Relaxed structures: ScTaN2

In ScTaN2, every N atom was replaced by C or O. Each began in the structure of ScTaN2, and the atoms and the lattice relaxed within its symmetry.

ScTaN2 (R3m), relaxed in PBEsol (our DFT code):
{"group": "R3m", "cell": {"a": 3.032, "c": 16.16}, "sites": [["N", "3a", 0, 0, 0.4244], ["N", "3a", 0, 0, 0.5892], ["Sc", "3a", 0, 0, 0], ["Ta", "3a", 0, 0, 0.175]]}

ScTaN2 (R3m), relaxed in OFR2 (VASP):
{"group": "R3m", "cell": {"a": 3.043, "c": 16.235}, "sites": [["N", "3a", 0, 0, 0.4104], ["N", "3a", 0, 0, 0.5761], ["Sc", "3a", 0, 0, 0.9998], ["Ta", "3a", 0, 0, 0.8252]]}

ScTaC2 (R3m), unstable to distortion according to a learned potential, relaxed in r2SCAN (VASP):
{"group": "R3m", "cell": {"a": 3.181, "c": 16.81}, "sites": [["C", "3a", 0, 0, 0.4121], ["C", "3a", 0, 0, 0.5662], ["Sc", "3a", 0, 0, 0.0044], ["Ta", "3a", 0, 0, 0.8289]]}

ScTaC2 (R3m), unstable to distortion according to a learned potential, relaxed in OFR2 (VASP):
{"group": "R3m", "cell": {"a": 3.164, "c": 16.722}, "sites": [["C", "3a", 0, 0, 0.4124], ["C", "3a", 0, 0, 0.5688], ["Sc", "3a", 0, 0, 0.0027], ["Ta", "3a", 0, 0, 0.8276]]}

ScTaO2 (R3m), relaxed in PBEsol (our DFT code):
{"group": "R3m", "cell": {"a": 2.889, "c": 18.223}, "sites": [["O", "3a", 0, 0, 0.4184], ["O", "3a", 0, 0, 0.5715], ["Sc", "3a", 0, 0, 0.9946], ["Ta", "3a", 0, 0, 0.8271]]}

ScTaO2 (R3m), relaxed in r2SCAN (VASP):
{"group": "R3m", "cell": {"a": 2.904, "c": 18.659}, "sites": [["O", "3a", 0, 0, 0.4309], ["O", "3a", 0, 0, 0.5796], ["Sc", "3a", 0, 0, 0.0054], ["Ta", "3a", 0, 0, 0.1727]]}

ScTaO2 (R3m), relaxed in OFR2 (VASP):
{"group": "R3m", "cell": {"a": 2.895, "c": 18.504}, "sites": [["O", "3a", 0, 0, 0.43], ["O", "3a", 0, 0, 0.5803], ["Sc", "3a", 0, 0, 0.0054], ["Ta", "3a", 0, 0, 0.1727]]}

ScTaO2 (R3m), held on the lattice of ScTaN2, relaxed in PBEsol (our DFT code):
{"group": "R3m", "cell": {"a": 3.032, "c": 16.16}, "sites": [["O", "3a", 0, 0, 0.4212], ["O", "3a", 0, 0, 0.5874], ["Sc", "3a", 0, 0, 0.0033], ["Ta", "3a", 0, 0, 0.1767]]}

ScTaO2 (R3m), held on the lattice of ScTaN2, relaxed in r2SCAN (VASP):
{"group": "R3m", "cell": {"a": 3.053, "c": 16.299}, "sites": [["O", "3a", 0, 0, 0.4194], ["O", "3a", 0, 0, 0.5891], ["Sc", "3a", 0, 0, 0.0042], ["Ta", "3a", 0, 0, 0.1759]]}

ScTaO2 (R3m), held on the lattice of ScTaN2, relaxed in OFR2 (VASP):
{"group": "R3m", "cell": {"a": 3.043, "c": 16.235}, "sites": [["O", "3a", 0, 0, 0.4198], ["O", "3a", 0, 0, 0.5885], ["Sc", "3a", 0, 0, 0.0038], ["Ta", "3a", 0, 0, 0.1764]]}
